Relaxed structures: Cd3Se2Te

In Cd3Se2Te, every Cd atom was replaced by Zn or Hg. Each began in the structure of Cd3Se2Te, and the atoms and the lattice relaxed within its symmetry.

Cd3Se2Te (P3m1), relaxed in r2SCAN (our DFT code):
{"group": "P3m1", "cell": {"a": 4.439, "c": 21.747}, "sites": [["Cd", "1b", "1/3", "2/3", 0.0035], ["Cd", "1b", "1/3", "2/3", 0.3228], ["Cd", "1b", "1/3", "2/3", 0.6633], ["Cd", "1c", "2/3", "1/3", 0.163], ["Cd", "1c", "2/3", "1/3", 0.5038], ["Cd", "1c", "2/3", "1/3", 0.8443], ["Se", "1b", "1/3", "2/3", 0.126], ["Se", "1c", "2/3", "1/3", 0.2855], ["Se", "1c", "2/3", "1/3", 0.6259], ["Se", "1c", "2/3", "1/3", 0.9664], ["Te", "1b", "1/3", "2/3", 0.4534], ["Te", "1b", "1/3", "2/3", 0.7939]]}

Cd3Se2Te (P3m1), relaxed in WC (GPAW):
{"group": "P3m1", "cell": {"a": 4.393, "c": 21.537}, "sites": [["Cd", "1b", "1/3", "2/3", 0.0033], ["Cd", "1b", "1/3", "2/3", 0.3233], ["Cd", "1b", "1/3", "2/3", 0.6635], ["Cd", "1c", "2/3", "1/3", 0.1631], ["Cd", "1c", "2/3", "1/3", 0.5038], ["Cd", "1c", "2/3", "1/3", 0.8439], ["Se", "1b", "1/3", "2/3", 0.1259], ["Se", "1c", "2/3", "1/3", 0.2858], ["Se", "1c", "2/3", "1/3", 0.6259], ["Se", "1c", "2/3", "1/3", 0.966], ["Te", "1b", "1/3", "2/3", 0.4536], ["Te", "1b", "1/3", "2/3", 0.7937]]}

Cd3Se2Te (P3m1), relaxed in r2SCAN+SOC (our DFT code):
{"group": "P3m1", "cell": {"a": 4.438, "c": 21.748}, "sites": [["Cd", "1b", "1/3", "2/3", 0.0035], ["Cd", "1b", "1/3", "2/3", 0.3228], ["Cd", "1b", "1/3", "2/3", 0.6633], ["Cd", "1c", "2/3", "1/3", 0.163], ["Cd", "1c", "2/3", "1/3", 0.5038], ["Cd", "1c", "2/3", "1/3", 0.8444], ["Se", "1b", "1/3", "2/3", 0.126], ["Se", "1c", "2/3", "1/3", 0.2855], ["Se", "1c", "2/3", "1/3", 0.6259], ["Se", "1c", "2/3", "1/3", 0.9664], ["Te", "1b", "1/3", "2/3", 0.4534], ["Te", "1b", "1/3", "2/3", 0.7939]]}

Cd3Se2Te (P3m1), relaxed in r2SCAN-L (VASP):
{"group": "P3m1", "cell": {"a": 4.456, "c": 21.825}, "sites": [["Cd", "1b", "1/3", "2/3", 0.0035], ["Cd", "1b", "1/3", "2/3", 0.3228], ["Cd", "1b", "1/3", "2/3", 0.6633], ["Cd", "1c", "2/3", "1/3", 0.163], ["Cd", "1c", "2/3", "1/3", 0.5038], ["Cd", "1c", "2/3", "1/3", 0.8443], ["Se", "1b", "1/3", "2/3", 0.126], ["Se", "1c", "2/3", "1/3", 0.2855], ["Se", "1c", "2/3", "1/3", 0.6259], ["Se", "1c", "2/3", "1/3", 0.9664], ["Te", "1b", "1/3", "2/3", 0.4533], ["Te", "1b", "1/3", "2/3", 0.7938]]}

Cd3Se2Te (P3m1), relaxed in r2SCAN0 (VASP):
{"group": "P3m1", "cell": {"a": 4.417, "c": 21.677}, "sites": [["Cd", "1b", "1/3", "2/3", 0.0035], ["Cd", "1b", "1/3", "2/3", 0.3229], ["Cd", "1b", "1/3", "2/3", 0.6634], ["Cd", "1c", "2/3", "1/3", 0.163], ["Cd", "1c", "2/3", "1/3", 0.5038], ["Cd", "1c", "2/3", "1/3", 0.8443], ["Se", "1b", "1/3", "2/3", 0.1259], ["Se", "1c", "2/3", "1/3", 0.2855], ["Se", "1c", "2/3", "1/3", 0.6258], ["Se", "1c", "2/3", "1/3", 0.9663], ["Te", "1b", "1/3", "2/3", 0.4534], ["Te", "1b", "1/3", "2/3", 0.7939]]}

Cd3Se2Te (P3m1), relaxed in PBEsol+D3 (SIESTA):
{"group": "P3m1", "cell": {"a": 4.373, "c": 21.311}, "sites": [["Cd", "1b", "1/3", "2/3", 0.0031], ["Cd", "1b", "1/3", "2/3", 0.3221], ["Cd", "1b", "1/3", "2/3", 0.6628], ["Cd", "1c", "2/3", "1/3", 0.1624], ["Cd", "1c", "2/3", "1/3", 0.5038], ["Cd", "1c", "2/3", "1/3", 0.8446], ["Se", "1b", "1/3", "2/3", 0.1264], ["Se", "1c", "2/3", "1/3", 0.2856], ["Se", "1c", "2/3", "1/3", 0.6264], ["Se", "1c", "2/3", "1/3", 0.9673], ["Te", "1b", "1/3", "2/3", 0.4532], ["Te", "1b", "1/3", "2/3", 0.794]]}

Zn3Se2Te (P3m1), relaxed in r2SCAN-L (VASP):
{"group": "P3m1", "cell": {"a": 4.121, "c": 20.308}, "sites": [["Se", "1b", "1/3", "2/3", 0.1251], ["Se", "1c", "2/3", "1/3", 0.285], ["Se", "1c", "2/3", "1/3", 0.6254], ["Se", "1c", "2/3", "1/3", 0.9655], ["Te", "1b", "1/3", "2/3", 0.454], ["Te", "1b", "1/3", "2/3", 0.7942], ["Zn", "1b", "1/3", "2/3", 0.0035], ["Zn", "1b", "1/3", "2/3", 0.3234], ["Zn", "1b", "1/3", "2/3", 0.6636], ["Zn", "1c", "2/3", "1/3", 0.1633], ["Zn", "1c", "2/3", "1/3", 0.5043], ["Zn", "1c", "2/3", "1/3", 0.8445]]}

Zn3Se2Te (P3m1), relaxed in r2SCAN0 (VASP):
{"group": "P3m1", "cell": {"a": 4.098, "c": 20.214}, "sites": [["Se", "1b", "1/3", "2/3", 0.1253], ["Se", "1c", "2/3", "1/3", 0.2852], ["Se", "1c", "2/3", "1/3", 0.6252], ["Se", "1c", "2/3", "1/3", 0.9657], ["Te", "1b", "1/3", "2/3", 0.4537], ["Te", "1b", "1/3", "2/3", 0.7943], ["Zn", "1b", "1/3", "2/3", 0.0035], ["Zn", "1b", "1/3", "2/3", 0.3229], ["Zn", "1b", "1/3", "2/3", 0.6636], ["Zn", "1c", "2/3", "1/3", 0.1637], ["Zn", "1c", "2/3", "1/3", 0.504], ["Zn", "1c", "2/3", "1/3", 0.8447]]}

Zn3Se2Te (P3m1), relaxed in PBEsol+D3 (SIESTA):
{"group": "P3m1", "cell": {"a": 4.088, "c": 20.047}, "sites": [["Se", "1b", "1/3", "2/3", 0.1257], ["Se", "1c", "2/3", "1/3", 0.2848], ["Se", "1c", "2/3", "1/3", 0.626], ["Se", "1c", "2/3", "1/3", 0.9669], ["Te", "1b", "1/3", "2/3", 0.4534], ["Te", "1b", "1/3", "2/3", 0.7943], ["Zn", "1b", "1/3", "2/3", 0.0034], ["Zn", "1b", "1/3", "2/3", 0.3218], ["Zn", "1b", "1/3", "2/3", 0.6627], ["Zn", "1c", "2/3", "1/3", 0.1626], ["Zn", "1c", "2/3", "1/3", 0.5046], ["Zn", "1c", "2/3", "1/3", 0.8455]]}

Hg3Se2Te (P3m1), relaxed in r2SCAN (our DFT code):
{"group": "P3m1", "cell": {"a": 4.463, "c": 21.944}, "sites": [["Hg", "1b", "1/3", "2/3", 0.0031], ["Hg", "1b", "1/3", "2/3", 0.3239], ["Hg", "1b", "1/3", "2/3", 0.6642], ["Hg", "1c", "2/3", "1/3", 0.163], ["Hg", "1c", "2/3", "1/3", 0.5039], ["Hg", "1c", "2/3", "1/3", 0.8437], ["Se", "1b", "1/3", "2/3", 0.1256], ["Se", "1c", "2/3", "1/3", 0.2858], ["Se", "1c", "2/3", "1/3", 0.6255], ["Se", "1c", "2/3", "1/3", 0.9653], ["Te", "1b", "1/3", "2/3", 0.4539], ["Te", "1b", "1/3", "2/3", 0.7937]]}

Hg3Se2Te (P3m1), relaxed in WC (GPAW):
{"group": "P3m1", "cell": {"a": 4.439, "c": 21.793}, "sites": [["Hg", "1b", "1/3", "2/3", 0.0028], ["Hg", "1b", "1/3", "2/3", 0.3244], ["Hg", "1b", "1/3", "2/3", 0.6642], ["Hg", "1c", "2/3", "1/3", 0.1631], ["Hg", "1c", "2/3", "1/3", 0.5036], ["Hg", "1c", "2/3", "1/3", 0.8432], ["Se", "1b", "1/3", "2/3", 0.1256], ["Se", "1c", "2/3", "1/3", 0.2862], ["Se", "1c", "2/3", "1/3", 0.6256], ["Se", "1c", "2/3", "1/3", 0.9651], ["Te", "1b", "1/3", "2/3", 0.4542], ["Te", "1b", "1/3", "2/3", 0.7937]]}

Hg3Se2Te (P3m1), relaxed in r2SCAN+SOC (our DFT code):
{"group": "P3m1", "cell": {"a": 4.445, "c": 21.88}, "sites": [["Hg", "1b", "1/3", "2/3", 0.0031], ["Hg", "1b", "1/3", "2/3", 0.324], ["Hg", "1b", "1/3", "2/3", 0.6642], ["Hg", "1c", "2/3", "1/3", 0.1631], ["Hg", "1c", "2/3", "1/3", 0.504], ["Hg", "1c", "2/3", "1/3", 0.8438], ["Se", "1b", "1/3", "2/3", 0.1255], ["Se", "1c", "2/3", "1/3", 0.2858], ["Se", "1c", "2/3", "1/3", 0.6255], ["Se", "1c", "2/3", "1/3", 0.9652], ["Te", "1b", "1/3", "2/3", 0.4539], ["Te", "1b", "1/3", "2/3", 0.7937]]}

Hg3Se2Te (P3m1), relaxed in r2SCAN-L (VASP):
{"group": "P3m1", "cell": {"a": 4.507, "c": 22.15}, "sites": [["Hg", "1b", "1/3", "2/3", 0.0031], ["Hg", "1b", "1/3", "2/3", 0.3238], ["Hg", "1b", "1/3", "2/3", 0.6641], ["Hg", "1c", "2/3", "1/3", 0.163], ["Hg", "1c", "2/3", "1/3", 0.5038], ["Hg", "1c", "2/3", "1/3", 0.8437], ["Se", "1b", "1/3", "2/3", 0.1257], ["Se", "1c", "2/3", "1/3", 0.2859], ["Se", "1c", "2/3", "1/3", 0.6256], ["Se", "1c", "2/3", "1/3", 0.9654], ["Te", "1b", "1/3", "2/3", 0.4539], ["Te", "1b", "1/3", "2/3", 0.7937]]}

Hg3Se2Te (P3m1), relaxed in PBEsol+D3 (SIESTA):
{"group": "P3m1", "cell": {"a": 4.436, "c": 21.204}, "sites": [["Hg", "1b", "1/3", "2/3", 0.002], ["Hg", "1b", "1/3", "2/3", 0.3209], ["Hg", "1b", "1/3", "2/3", 0.6626], ["Hg", "1c", "2/3", "1/3", 0.1606], ["Hg", "1c", "2/3", "1/3", 0.5027], ["Hg", "1c", "2/3", "1/3", 0.8438], ["Se", "1b", "1/3", "2/3", 0.1276], ["Se", "1c", "2/3", "1/3", 0.2865], ["Se", "1c", "2/3", "1/3", 0.6272], ["Se", "1c", "2/3", "1/3", 0.9684], ["Te", "1b", "1/3", "2/3", 0.4541], ["Te", "1b", "1/3", "2/3", 0.7954]]}

Hg3Se2Te (P3m1), held on the lattice of Cd3Se2Te, relaxed in r2SCAN (our DFT code):
{"group": "P3m1", "cell": {"a": 4.439, "c": 21.746}, "sites": [["Hg", "1b", "1/3", "2/3", 0.0029], ["Hg", "1b", "1/3", "2/3", 0.3236], ["Hg", "1b", "1/3", "2/3", 0.664], ["Hg", "1c", "2/3", "1/3", 0.1628], ["Hg", "1c", "2/3", "1/3", 0.5038], ["Hg", "1c", "2/3", "1/3", 0.8438], ["Se", "1b", "1/3", "2/3", 0.1258], ["Se", "1c", "2/3", "1/3", 0.2859], ["Se", "1c", "2/3", "1/3", 0.6258], ["Se", "1c", "2/3", "1/3", 0.9657], ["Te", "1b", "1/3", "2/3", 0.4539], ["Te", "1b", "1/3", "2/3", 0.7938]]}

Hg3Se2Te (P3m1), held on the lattice of Cd3Se2Te, relaxed in r2SCAN+SOC (our DFT code):
{"group": "P3m1", "cell": {"a": 4.438, "c": 21.748}, "sites": [["Hg", "1b", "1/3", "2/3", 0.0029], ["Hg", "1b", "1/3", "2/3", 0.3237], ["Hg", "1b", "1/3", "2/3", 0.664], ["Hg", "1c", "2/3", "1/3", 0.1629], ["Hg", "1c", "2/3", "1/3", 0.5038], ["Hg", "1c", "2/3", "1/3", 0.8437], ["Se", "1b", "1/3", "2/3", 0.1257], ["Se", "1c", "2/3", "1/3", 0.2859], ["Se", "1c", "2/3", "1/3", 0.6257], ["Se", "1c", "2/3", "1/3", 0.9655], ["Te", "1b", "1/3", "2/3", 0.454], ["Te", "1b", "1/3", "2/3", 0.7938]]}

Hg3Se2Te (P3m1), held on the lattice of Cd3Se2Te, relaxed in r2SCAN-L (VASP):
{"group": "P3m1", "cell": {"a": 4.456, "c": 21.825}, "sites": [["Hg", "1b", "1/3", "2/3", 0.0029], ["Hg", "1b", "1/3", "2/3", 0.3234], ["Hg", "1b", "1/3", "2/3", 0.6639], ["Hg", "1c", "2/3", "1/3", 0.1627], ["Hg", "1c", "2/3", "1/3", 0.5038], ["Hg", "1c", "2/3", "1/3", 0.8439], ["Se", "1b", "1/3", "2/3", 0.126], ["Se", "1c", "2/3", "1/3", 0.286], ["Se", "1c", "2/3", "1/3", 0.6259], ["Se", "1c", "2/3", "1/3", 0.9659], ["Te", "1b", "1/3", "2/3", 0.4536], ["Te", "1b", "1/3", "2/3", 0.7936]]}

Hg3Se2Te (P3m1), held on the lattice of Cd3Se2Te, relaxed in HSE06 (VASP):
{"group": "P3m1", "cell": {"a": 4.445, "c": 21.787}, "sites": [["Hg", "1b", "1/3", "2/3", 0.0029], ["Hg", "1b", "1/3", "2/3", 0.3244], ["Hg", "1b", "1/3", "2/3", 0.6641], ["Hg", "1c", "2/3", "1/3", 0.1632], ["Hg", "1c", "2/3", "1/3", 0.5034], ["Hg", "1c", "2/3", "1/3", 0.8431], ["Se", "1b", "1/3", "2/3", 0.1257], ["Se", "1c", "2/3", "1/3", 0.2862], ["Se", "1c", "2/3", "1/3", 0.6255], ["Se", "1c", "2/3", "1/3", 0.9651], ["Te", "1b", "1/3", "2/3", 0.4542], ["Te", "1b", "1/3", "2/3", 0.7937]]}

Hg3Se2Te (P3m1), held on the lattice of Cd3Se2Te, relaxed in PBEsol+D3 (SIESTA):
{"group": "P3m1", "cell": {"a": 4.373, "c": 21.309}, "sites": [["Hg", "1b", "1/3", "2/3", 0.0028], ["Hg", "1b", "1/3", "2/3", 0.3217], ["Hg", "1b", "1/3", "2/3", 0.6633], ["Hg", "1c", "2/3", "1/3", 0.1615], ["Hg", "1c", "2/3", "1/3", 0.5037], ["Hg", "1c", "2/3", "1/3", 0.8447], ["Se", "1b", "1/3", "2/3", 0.1267], ["Se", "1c", "2/3", "1/3", 0.2858], ["Se", "1c", "2/3", "1/3", 0.6265], ["Se", "1c", "2/3", "1/3", 0.9675], ["Te", "1b", "1/3", "2/3", 0.4532], ["Te", "1b", "1/3", "2/3", 0.7943]]}
